Relaxed structures: Sc4InN5

In Sc4InN5, one N atom in 15 (site 3 of 3) was replaced by C, O or S. All runs used one cell of 30 atoms, in which the atoms and the lattice relaxed.

C substituting for N (site 3 of 3) in Sc4InN5 (R-3m), 1 in 15, relaxed in r2SCAN (VASP):
30
Lattice="0.0004 -5.5914 0.0001 -4.8425 -2.7954 -0.0001 1.6141 -0.9319 -13.0803" pbc="T T T"
In -1.622 -6.519 -13.071
In -3.229 -3.736 -13.072
In 0.007 -3.723 -13.072
C -3.228 -5.591 -11.736
N 0 -5.591 -11.691
N -1.615 -2.796 -11.691
Sc -3.227 -7.464 -10.436
Sc -1.606 -4.655 -10.436
Sc -0.007 -1.86 -10.437
N -1.609 -6.526 -9.12
N -3.228 -3.723 -9.12
N -0.004 -3.73 -9.12
Sc -3.228 -5.591 -7.831
Sc 0.001 -5.592 -7.827
Sc -1.614 -2.796 -7.827
N -3.228 -7.454 -6.542
N -1.615 -4.66 -6.542
N 0.001 -1.864 -6.544
Sc -1.614 -6.523 -5.231
Sc -3.228 -3.728 -5.231
Sc 0 -3.728 -5.231
N -3.233 -5.588 -3.96
N 0 -5.597 -3.96
N -1.61 -2.793 -3.96
Sc -3.228 -7.455 -2.629
Sc -1.614 -4.659 -2.629
Sc 0 -1.863 -2.635
N -1.631 -6.513 -1.414
N -3.212 -3.717 -1.413
N 0 -3.747 -1.413

C substituting for N (site 3 of 3) in Sc4InN5 (R-3m), 1 in 15, relaxed in PBEsol (VASP):
30
Lattice="0.0005 -5.5535 0 -4.8098 -2.7763 0 1.6035 -0.9258 -12.9732" pbc="T T T"
In -1.611 -6.474 -12.962
In -3.207 -3.711 -12.963
In 0.008 -3.698 -12.963
C -3.206 -5.553 -11.632
N 0.001 -5.553 -11.581
N -1.604 -2.777 -11.581
Sc -3.205 -7.414 -10.349
Sc -1.594 -4.624 -10.349
Sc -0.007 -1.847 -10.35
N -1.598 -6.482 -9.041
N -3.206 -3.697 -9.041
N -0.004 -3.705 -9.041
Sc -3.206 -5.553 -7.768
Sc 0.001 -5.554 -7.763
Sc -1.602 -2.777 -7.763
N -3.206 -7.403 -6.488
N -1.604 -4.628 -6.488
N 0.001 -1.852 -6.489
Sc -1.603 -6.479 -5.191
Sc -3.206 -3.702 -5.191
Sc 0.001 -3.702 -5.191
N -3.21 -5.551 -3.931
N 0.001 -5.558 -3.931
N -1.599 -2.774 -3.931
Sc -3.206 -7.404 -2.612
Sc -1.603 -4.628 -2.612
Sc 0 -1.851 -2.617
N -1.619 -6.469 -1.413
N -3.19 -3.693 -1.413
N 0 -3.721 -1.413

O substituting for N (site 3 of 3) in Sc4InN5 (R-3m), 1 in 15, relaxed in r2SCAN (VASP):
30
Lattice="-0.0001 -5.5665 -0.0001 -4.8207 -2.7833 0.0001 1.6072 -0.9279 -13.0716" pbc="T T T"
O -3.213 -5.567 -11.657
N 0 -5.567 -11.716
N -1.607 -2.783 -11.716
Sc -3.214 -7.455 -10.386
Sc -1.578 -4.622 -10.386
Sc -0.028 -1.839 -10.386
N -1.608 -6.494 -9.165
N -3.214 -3.713 -9.165
N 0.002 -3.71 -9.165
Sc -3.213 -5.567 -7.82
Sc 0 -5.566 -7.805
Sc -1.607 -2.783 -7.805
N -3.214 -7.423 -6.54
N -1.606 -4.638 -6.54
N -0.001 -1.855 -6.539
Sc -1.607 -6.494 -5.25
Sc -3.214 -3.712 -5.25
Sc 0.001 -3.71 -5.25
N -3.21 -5.569 -3.918
N 0 -5.562 -3.917
N -1.611 -2.785 -3.917
Sc -3.214 -7.422 -2.677
Sc -1.607 -4.639 -2.677
Sc 0 -1.855 -2.663
N -1.587 -6.506 -1.343
N -3.234 -3.723 -1.342
N 0 -3.688 -1.342
In -3.178 -5.587 -0.043
In 0 -5.525 -0.043
In -1.643 -2.804 -0.043

O substituting for N (site 3 of 3) in Sc4InN5 (R-3m), 1 in 15, relaxed in PBEsol (VASP):
30
Lattice="0 -5.5285 -0.0001 -4.7878 -2.7643 0.0001 1.5963 -0.9216 -12.9779" pbc="T T T"
O -3.192 -5.529 -11.555
N 0 -5.529 -11.621
N -1.596 -2.764 -11.621
Sc -3.192 -7.402 -10.306
Sc -1.569 -4.592 -10.306
Sc -0.027 -1.827 -10.306
N -1.597 -6.449 -9.093
N -3.192 -3.687 -9.093
N 0.002 -3.685 -9.093
Sc -3.191 -5.529 -7.761
Sc 0 -5.528 -7.748
Sc -1.596 -2.764 -7.748
N -3.192 -7.372 -6.493
N -1.595 -4.607 -6.493
N -0.001 -1.842 -6.492
Sc -1.596 -6.45 -5.214
Sc -3.192 -3.687 -5.214
Sc 0.001 -3.685 -5.214
N -3.188 -5.531 -3.895
N 0 -5.524 -3.894
N -1.599 -2.766 -3.894
Sc -3.191 -7.372 -2.662
Sc -1.595 -4.607 -2.662
Sc 0 -1.843 -2.652
N -1.577 -6.461 -1.347
N -3.211 -3.697 -1.346
N 0 -3.663 -1.347
In -3.156 -5.549 -0.043
In 0 -5.488 -0.044
In -1.631 -2.785 -0.043

S substituting for N (site 3 of 3) in Sc4InN5 (R-3m), 1 in 15, relaxed in r2SCAN (VASP):
30
Lattice="0.0002 -5.6323 -0.0001 -4.8778 -2.816 0.0001 1.6262 -0.9389 -13.2373" pbc="T T T"
S -3.252 -5.632 -11.9
N 0 -5.632 -11.83
N -1.626 -2.816 -11.83
Sc -3.251 -7.667 -10.431
Sc -1.489 -4.615 -10.431
Sc -0.136 -1.799 -10.43
N -1.638 -6.564 -9.211
N -3.252 -3.769 -9.211
N 0.012 -3.748 -9.211
Sc -3.251 -5.633 -7.907
Sc 0 -5.631 -7.843
Sc -1.627 -2.817 -7.843
N -3.252 -7.514 -6.601
N -1.622 -4.691 -6.601
N -0.004 -1.875 -6.599
Sc -1.626 -6.571 -5.315
Sc -3.255 -3.761 -5.315
Sc 0.004 -3.749 -5.315
N -3.249 -5.634 -3.995
N 0 -5.629 -3.991
N -1.628 -2.818 -3.991
Sc -3.252 -7.512 -2.767
Sc -1.624 -4.693 -2.767
Sc -0.001 -1.877 -2.708
N -1.607 -6.582 -1.436
N -3.271 -3.766 -1.436
N 0 -3.733 -1.436
In -3.117 -5.71 -0.117
In 0 -5.477 -0.117
In -1.76 -2.894 -0.117

S substituting for N (site 3 of 3) in Sc4InN5 (R-3m), 1 in 15, relaxed in PBEsol (VASP):
30
Lattice="0.0002 -5.5909 0 -4.842 -2.7953 0 1.6142 -0.932 -13.1402" pbc="T T T"
S -3.228 -5.591 -11.806
N 0 -5.591 -11.729
N -1.614 -2.796 -11.729
Sc -3.228 -7.609 -10.347
Sc -1.48 -4.582 -10.347
Sc -0.133 -1.787 -10.346
N -1.629 -6.514 -9.137
N -3.228 -3.744 -9.137
N 0.015 -3.719 -9.137
Sc -3.227 -5.591 -7.844
Sc 0.001 -5.589 -7.784
Sc -1.615 -2.796 -7.784
N -3.228 -7.459 -6.553
N -1.61 -4.657 -6.553
N -0.004 -1.861 -6.55
Sc -1.614 -6.523 -5.277
Sc -3.231 -3.733 -5.277
Sc 0.004 -3.722 -5.277
N -3.225 -5.592 -3.972
N 0 -5.588 -3.968
N -1.617 -2.797 -3.967
Sc -3.228 -7.456 -2.75
Sc -1.612 -4.658 -2.75
Sc -0.001 -1.863 -2.697
N -1.593 -6.534 -1.441
N -3.249 -3.739 -1.44
N 0 -3.703 -1.44
In -3.094 -5.668 -0.118
In 0 -5.436 -0.118
In -1.748 -2.873 -0.118
